Tetragonal IrCo2Ni2Al5 from first principles

The starting structure is that of CoAl (Pm-3m), with 2/5 of the Co replaced by Ni and 1/5 of the Co replaced by Ir in one ordered arrangement.

Structure relaxed by r2SCAN in our DFT code. Also run on that structure: the hybrid HSE06 (our DFT code). Relaxed separately: PBEsol (our DFT code).

Computing times, on virtual CPUs of a shared AMD EPYC server
Method | k-points | One run
r2SCAN (our DFT code) | 12×12×3 | 2.3 min on 2 CPUs
r2SCAN (VASP) | 12×12×3 | not given
PBEsol (our DFT code) | 12×12×3 | 65 s on 2 CPUs
MVS (VASP) | 12×12×3 | not given
MS-B86bl (VASP) | 12×12×3 | not given
r2SCAN+rVV10 (our DFT code) | 12×12×3 | 2.1 min on 1 CPU
HSE06 (our DFT code) | 11×11×3 | 2.4 min on 12 CPUs
PBEsol+DMFT (w2dynamics) | 12×12×2 | not given
One run is the wall time to compute the 10-atom cell from scratch, at fixed geometry with those k-points, plus any analysis of its bands, orbitals and charges, which differs between methods. DMFT's k-points and times are for primitive cells, which can have fewer atoms, and one run covers its bands and all the iterations of its loop.

r2SCAN tends to overstate a metal's moments. HSE06 tends to make a metal's bands too wide and its moments too large, so a GGA is often nearer to measurement. The density of states is a broadened average over interpolated bands, and can be 20% or more from the value at the Fermi level itself. Bulk IrCo2Ni2Al5 was computed with parallel spins. At its relaxed geometry under PBEsol, one antiparallel start ends within 15 meV per magnetic atom, so the true order is left open. That test may not hold for r2SCAN, which finds much larger moments.

Tetragonal, P4mm (No. 99), with a = 2.902 Å, c = 14.260 Å
Al 1a (0, 0, 0.0017), 1a (0, 0, 0.8020), 1a (0, 0, 0.6101), 1a (0, 0, 0.3924), 1a (0, 0, 0.1938)
Co 1b (1/2, 1/2, 0.7063), 1b (1/2, 1/2, 0.0980)
Ni 1b (1/2, 1/2, 0.9014), 1b (1/2, 1/2, 0.2946)
Ir 1b (1/2, 1/2, 0.4998)

At 0 K, PBEsol finds no imaginary vibration at the zone centre.

Property | Method and value
Formation energy (eV/atom) | r2SCAN gives −0.699, PBEsol gives −0.689
Spin moment per atom (μB) | r2SCAN gives 0.15, HSE06 gives 0.23, PBEsol gives 0.11
Volume per atom (Å³) | r2SCAN gives 12.01, PBEsol gives 11.93
Density of states at E_F (states/eV per atom) | r2SCAN gives 0.30, HSE06 gives 0.24, PBEsol gives 0.43
Highest phonon at Γ (cm⁻¹) | PBEsol gives 421

It has no band gap in r2SCAN. It has none in HSE06 either. Dynamical mean-field theory (PBEsol+DMFT in w2dynamics; U = 7.3 eV and J = 0.88 eV on Co d; U = 8.5 eV and J = 0.93 eV on Ni d) describes the paramagnet at 600 K. Such results depend on U and J. The paramagnet is a Fermi liquid. It has a mass enhancement of 1.5 and no large unscreened d moment.